Relaxed structures: TaPO5

One point defect at a time was put into TaPO5: P vacancy; Ta vacancy; O interstitial. The perfect cell has 28 atoms. Its lattice was held, and the atoms relaxed.

TaPO5 (P4/nmm), relaxed in r2SCAN+rVV10:
{"group": "P4/nmm", "origin": 2, "cell": {"a": 6.44, "c": 3.976}, "sites": [["O", "2c", 0.25, 0.25, 0.2749], ["O", "8i", 0.0558, 0.75, 0.2203], ["P", "2a", 0.25, 0.75, 0], ["Ta", "2c", 0.25, 0.25, 0.7318]]}

A neutral P vacancy in TaPO5 (P4/nmm), 28-atom cell, spin-polarized, relaxed in r2SCAN:
{"group": "I-42m", "cell": {"a": 9.125, "c": 7.996}, "sites": [["O", "8i", 0.0953, 0.0953, 0.8868], ["O", "8i", 0.0997, 0.0997, 0.4186], ["O", "8i", 0.2394, 0.2394, 0.145], ["O", "16j", 0.0968, 0.4028, 0.8912], ["P", "2a", 0, 0, 0], ["P", "4c", 0, 0.5, 0], ["Ta", "8i", 0.2493, 0.2493, 0.8726]]}

A neutral P vacancy in TaPO5 (P4/nmm), 28-atom cell, spin-polarized, relaxed in PBEsol:
{"group": "I-42m", "cell": {"a": 9.149, "c": 7.961}, "sites": [["O", "8i", 0.0965, 0.0965, 0.8867], ["O", "8i", 0.0999, 0.0999, 0.4326], ["O", "8i", 0.2378, 0.2378, 0.1482], ["O", "16j", 0.0968, 0.402, 0.3907], ["P", "2a", 0, 0, 0], ["P", "4c", 0, 0.5, 0], ["Ta", "8i", 0.249, 0.249, 0.3797]]}

A neutral P vacancy in TaPO5 (P4/nmm), 28-atom cell, spin-polarized, relaxed in r2SCAN+rVV10:
{"group": "I-42m", "cell": {"a": 9.107, "c": 7.952}, "sites": [["O", "8i", 0.0953, 0.0953, 0.8855], ["O", "8i", 0.0991, 0.0991, 0.4197], ["O", "8i", 0.2389, 0.2389, 0.1435], ["O", "16j", 0.0969, 0.403, 0.8901], ["P", "2a", 0, 0, 0], ["P", "4c", 0, 0.5, 0], ["Ta", "8i", 0.2496, 0.2496, 0.873]]}

A neutral Ta vacancy in TaPO5 (P4/nmm), 28-atom cell, spin-polarized, relaxed in r2SCAN:
{"group": "I4mm", "cell": {"a": 9.125, "c": 7.996}, "sites": [["O", "2a", 0, 0, 0.4153], ["O", "2a", 0, 0, 0.8878], ["O", "4b", 0, 0.5, 0.1105], ["O", "8c", 0.15, 0.15, 0.1509], ["O", "8c", 0.1549, 0.1549, 0.6308], ["O", "16e", 0.1497, 0.344, 0.8585], ["P", "8c", 0.2475, 0.2475, 0.7474], ["Ta", "2a", 0, 0, 0.105], ["Ta", "4b", 0, 0.5, 0.3841]]}

A neutral Ta vacancy in TaPO5 (P4/nmm), 28-atom cell, spin-polarized, relaxed in PBEsol:
{"group": "I4mm", "cell": {"a": 9.149, "c": 7.961}, "sites": [["O", "2a", 0, 0, 0.372], ["O", "2a", 0, 0, 0.8877], ["O", "4b", 0, 0.5, 0.1137], ["O", "8c", 0.1509, 0.1509, 0.1489], ["O", "8c", 0.1536, 0.1536, 0.633], ["O", "16e", 0.1499, 0.3449, 0.8614], ["P", "8c", 0.2467, 0.2467, 0.7493], ["Ta", "2a", 0, 0, 0.1103], ["Ta", "4b", 0, 0.5, 0.3844]]}

A neutral Ta vacancy in TaPO5 (P4/nmm), 28-atom cell, spin-polarized, relaxed in r2SCAN+rVV10:
{"group": "I4mm", "cell": {"a": 9.107, "c": 7.952}, "sites": [["O", "2a", 0, 0, 0.4153], ["O", "2a", 0, 0, 0.8826], ["O", "4b", 0, 0.5, 0.1135], ["O", "8c", 0.1499, 0.1499, 0.1502], ["O", "8c", 0.1561, 0.1561, 0.6272], ["O", "16e", 0.15, 0.3436, 0.8606], ["P", "8c", 0.2473, 0.2473, 0.7477], ["Ta", "2a", 0, 0, 0.1021], ["Ta", "4b", 0, 0.5, 0.3849]]}

A neutral O interstitial in TaPO5 (P4/nmm), 28-atom cell, relaxed in r2SCAN:
29
Lattice="6.4527 0 3.9982 0 6.4527 3.9982 0 -6.4527 3.9982" pbc="T T T"
O 1.306 -0.008 0.885
Ta 0.045 -3.271 2.933
O 3.272 -0.046 2.902
Ta 0.046 3.18 3.016
O 0.071 -1.281 3.078
O 0.022 1.216 3.212
P 0.045 -0.074 4.021
P 3.3 3.181 4.021
P 0.049 6.432 4.017
O 3.234 -4.532 4.884
O 3.244 -2.021 4.889
O 1.301 -0.079 4.89
O 5.247 -0.018 4.889
O 3.305 1.925 4.89
O 3.319 4.437 4.889
Ta 3.274 -0.048 5.085
O 0.043 3.183 5.123
O 0.58 -3.806 5.161
O 3.275 -0.049 6.896
O 4.508 -3.297 7.076
O 0.021 1.192 7.08
O 2.034 3.206 7.08
O 2.01 -3.248 7.21
O 0.068 -1.307 7.2
O 4.533 3.158 7.2
P 3.247 3.177 8.016
O 5.242 -0.092 8.887
O 5.984 -2.758 9.14
Ta 3.274 -0.048 9.087

A neutral O interstitial in TaPO5 (P4/nmm), 28-atom cell, relaxed in PBEsol:
29
Lattice="6.4696 0 3.9803 0 6.4696 3.9803 0 -6.4696 3.9803" pbc="T T T"
O 1.314 -0.006 0.887
Ta 0.044 -3.279 2.939
O 3.281 -0.046 2.897
Ta 0.046 3.189 3.017
O 0.073 -1.287 3.053
O 0.022 1.224 3.195
P 0.046 -0.075 4.003
P 3.31 3.189 4.003
P 0.048 6.45 3.999
O 3.24 -4.549 4.867
O 3.253 -2.022 4.874
O 1.309 -0.08 4.875
O 5.256 -0.018 4.874
O 3.315 1.925 4.875
O 3.33 4.452 4.874
O 0.579 -3.814 5.129
Ta 3.283 -0.048 5.051
O 0.043 3.192 5.098
O 3.284 -0.049 6.874
O 4.521 -3.308 7.033
O 0.018 1.199 7.038
O 2.036 3.217 7.038
O 2.01 -3.257 7.176
O 0.068 -1.315 7.163
O 4.55 3.167 7.163
P 3.254 3.187 7.98
O 5.252 -0.096 8.854
Ta 3.283 -0.048 9.033
O 6.003 -2.768 9.087

A neutral O interstitial in TaPO5 (P4/nmm), 28-atom cell, relaxed in r2SCAN+rVV10:
29
Lattice="6.4397 0 3.9759 0 6.4397 3.9759 0 -6.4397 3.9759" pbc="T T T"
O 1.302 -0.005 0.89
Ta 0.045 -3.265 2.921
O 3.266 -0.047 2.904
Ta 0.046 3.173 2.999
O 0.074 -1.277 3.05
O 0.023 1.212 3.185
P 0.046 -0.074 3.998
P 3.294 3.174 3.998
P 0.048 6.42 3.995
O 3.225 -4.522 4.865
O 3.237 -2.018 4.872
O 1.297 -0.079 4.872
O 5.238 -0.017 4.872
O 3.299 1.923 4.872
O 3.313 4.427 4.869
O 0.577 -3.797 5.113
Ta 3.268 -0.048 5.06
O 0.044 3.176 5.084
O 3.268 -0.048 6.876
O 4.497 -3.294 7.026
O 0.018 1.187 7.029
O 2.033 3.201 7.029
O 2.007 -3.243 7.161
O 0.069 -1.304 7.154
O 4.524 3.151 7.154
P 3.24 3.171 7.971
O 5.233 -0.093 8.845
Ta 3.268 -0.048 9.038
O 5.968 -2.748 9.075
